Relaxed structures: Cd4SnS5

Hydrostatic pressure was applied to Cd4SnS5. The atoms and the lattice relaxed at each pressure.

Cd4SnS5 (I4/mmm), relaxed in MS0 (VASP):
{"group": "I4/mmm", "cell": {"a": 3.93, "c": 27.533}, "sites": [["Cd", "4e", 0, 0, 0.2009], ["Cd", "4e", 0, 0, 0.3971], ["S", "2b", 0, 0, 0.5], ["S", "4e", 0, 0, 0.1031], ["S", "4e", 0, 0, 0.2992], ["Sn", "2a", 0, 0, 0]]}

Cd4SnS5 (I4/mmm), relaxed in AM05 (SIESTA):
{"group": "I4/mmm", "cell": {"a": 3.89, "c": 27.333}, "sites": [["Cd", "4e", 0, 0, 0.2013], ["Cd", "4e", 0, 0, 0.3972], ["S", "2b", 0, 0, 0.5], ["S", "4e", 0, 0, 0.1029], ["S", "4e", 0, 0, 0.2993], ["Sn", "2a", 0, 0, 0]]}

Cd4SnS5 (I4/mmm), at 0.5 GPa, relaxed in r2SCAN (our DFT code):
{"group": "I4/mmm", "cell": {"a": 3.909, "c": 27.407}, "sites": [["Cd", "4e", 0, 0, 0.2013], ["Cd", "4e", 0, 0, 0.3973], ["S", "2b", 0, 0, 0.5], ["S", "4e", 0, 0, 0.1031], ["S", "4e", 0, 0, 0.2993], ["Sn", "2a", 0, 0, 0]]}

Cd4SnS5 (I4/mmm), at 0.5 GPa, relaxed in PBEsol (our DFT code):
{"group": "I4/mmm", "cell": {"a": 3.862, "c": 27.165}, "sites": [["Cd", "4e", 0, 0, 0.2012], ["Cd", "4e", 0, 0, 0.3972], ["S", "2b", 0, 0, 0.5], ["S", "4e", 0, 0, 0.1025], ["S", "4e", 0, 0, 0.2993], ["Sn", "2a", 0, 0, 0]]}

Cd4SnS5 (I4/mmm), at 0.5 GPa, relaxed in MS0 (VASP):
{"group": "I4/mmm", "cell": {"a": 3.92, "c": 27.479}, "sites": [["Cd", "4e", 0, 0, 0.2009], ["Cd", "4e", 0, 0, 0.3972], ["S", "2b", 0, 0, 0.5], ["S", "4e", 0, 0, 0.1029], ["S", "4e", 0, 0, 0.2993], ["Sn", "2a", 0, 0, 0]]}

Cd4SnS5 (I4/mmm), at 0.5 GPa, relaxed in HSE06 (our DFT code):
{"group": "I4/mmm", "cell": {"a": 3.913, "c": 27.377}, "sites": [["Cd", "4e", 0, 0, 0.2013], ["Cd", "4e", 0, 0, 0.3973], ["S", "2b", 0, 0, 0.5], ["S", "4e", 0, 0, 0.1035], ["S", "4e", 0, 0, 0.2993], ["Sn", "2a", 0, 0, 0]]}

Cd4SnS5 (I4/mmm), at 0.5 GPa, relaxed in AM05 (SIESTA):
{"group": "I4/mmm", "cell": {"a": 3.881, "c": 27.274}, "sites": [["Cd", "4e", 0, 0, 0.2013], ["Cd", "4e", 0, 0, 0.3973], ["S", "2b", 0, 0, 0.5], ["S", "4e", 0, 0, 0.1028], ["S", "4e", 0, 0, 0.2993], ["Sn", "2a", 0, 0, 0]]}

Cd4SnS5 (I4/mmm), at 1 GPa, relaxed in r2SCAN (our DFT code):
{"group": "I4/mmm", "cell": {"a": 3.9, "c": 27.354}, "sites": [["Cd", "4e", 0, 0, 0.2013], ["Cd", "4e", 0, 0, 0.3973], ["S", "2b", 0, 0, 0.5], ["S", "4e", 0, 0, 0.1031], ["S", "4e", 0, 0, 0.2993], ["Sn", "2a", 0, 0, 0]]}

Cd4SnS5 (I4/mmm), at 1 GPa, relaxed in PBEsol (our DFT code):
{"group": "I4/mmm", "cell": {"a": 3.854, "c": 27.11}, "sites": [["Cd", "4e", 0, 0, 0.2012], ["Cd", "4e", 0, 0, 0.3973], ["S", "2b", 0, 0, 0.5], ["S", "4e", 0, 0, 0.1024], ["S", "4e", 0, 0, 0.2993], ["Sn", "2a", 0, 0, 0]]}

Cd4SnS5 (I4/mmm), at 1 GPa, relaxed in MS0 (VASP):
{"group": "I4/mmm", "cell": {"a": 3.911, "c": 27.426}, "sites": [["Cd", "4e", 0, 0, 0.2009], ["Cd", "4e", 0, 0, 0.3972], ["S", "2b", 0, 0, 0.5], ["S", "4e", 0, 0, 0.1029], ["S", "4e", 0, 0, 0.2993], ["Sn", "2a", 0, 0, 0]]}

Cd4SnS5 (I4/mmm), at 1 GPa, relaxed in HSE06 (our DFT code):
{"group": "I4/mmm", "cell": {"a": 3.905, "c": 27.321}, "sites": [["Cd", "4e", 0, 0, 0.2013], ["Cd", "4e", 0, 0, 0.3974], ["S", "2b", 0, 0, 0.5], ["S", "4e", 0, 0, 0.1035], ["S", "4e", 0, 0, 0.2994], ["Sn", "2a", 0, 0, 0]]}

Cd4SnS5 (I4/mmm), at 1 GPa, relaxed in AM05 (SIESTA):
{"group": "I4/mmm", "cell": {"a": 3.872, "c": 27.221}, "sites": [["Cd", "4e", 0, 0, 0.2013], ["Cd", "4e", 0, 0, 0.3973], ["S", "2b", 0, 0, 0.5], ["S", "4e", 0, 0, 0.1028], ["S", "4e", 0, 0, 0.2994], ["Sn", "2a", 0, 0, 0]]}

Cd4SnS5 (I4/mmm), at 2 GPa, relaxed in r2SCAN (our DFT code):
{"group": "I4/mmm", "cell": {"a": 3.884, "c": 27.252}, "sites": [["Cd", "4e", 0, 0, 0.2013], ["Cd", "4e", 0, 0, 0.3974], ["S", "2b", 0, 0, 0.5], ["S", "4e", 0, 0, 0.103], ["S", "4e", 0, 0, 0.2994], ["Sn", "2a", 0, 0, 0]]}

Cd4SnS5 (I4/mmm), at 2 GPa, relaxed in PBEsol (our DFT code):
{"group": "I4/mmm", "cell": {"a": 3.839, "c": 27.005}, "sites": [["Cd", "4e", 0, 0, 0.2012], ["Cd", "4e", 0, 0, 0.3974], ["S", "2b", 0, 0, 0.5], ["S", "4e", 0, 0, 0.1023], ["S", "4e", 0, 0, 0.2994], ["Sn", "2a", 0, 0, 0]]}

Cd4SnS5 (I4/mmm), at 2 GPa, relaxed in MS0 (VASP):
{"group": "I4/mmm", "cell": {"a": 3.894, "c": 27.304}, "sites": [["Cd", "4e", 0, 0, 0.2013], ["Cd", "4e", 0, 0, 0.3979], ["S", "2b", 0, 0, 0.5], ["S", "4e", 0, 0, 0.1028], ["S", "4e", 0, 0, 0.2996], ["Sn", "2a", 0, 0, 0]]}

Cd4SnS5 (I4/mmm), at 2 GPa, relaxed in HSE06 (our DFT code):
{"group": "I4/mmm", "cell": {"a": 3.888, "c": 27.214}, "sites": [["Cd", "4e", 0, 0, 0.2013], ["Cd", "4e", 0, 0, 0.3975], ["S", "2b", 0, 0, 0.5], ["S", "4e", 0, 0, 0.1034], ["S", "4e", 0, 0, 0.2994], ["Sn", "2a", 0, 0, 0]]}

Cd4SnS5 (I4/mmm), at 2 GPa, relaxed in AM05 (SIESTA):
{"group": "I4/mmm", "cell": {"a": 3.855, "c": 27.116}, "sites": [["Cd", "4e", 0, 0, 0.2014], ["Cd", "4e", 0, 0, 0.3974], ["S", "2b", 0, 0, 0.5], ["S", "4e", 0, 0, 0.1027], ["S", "4e", 0, 0, 0.2994], ["Sn", "2a", 0, 0, 0]]}
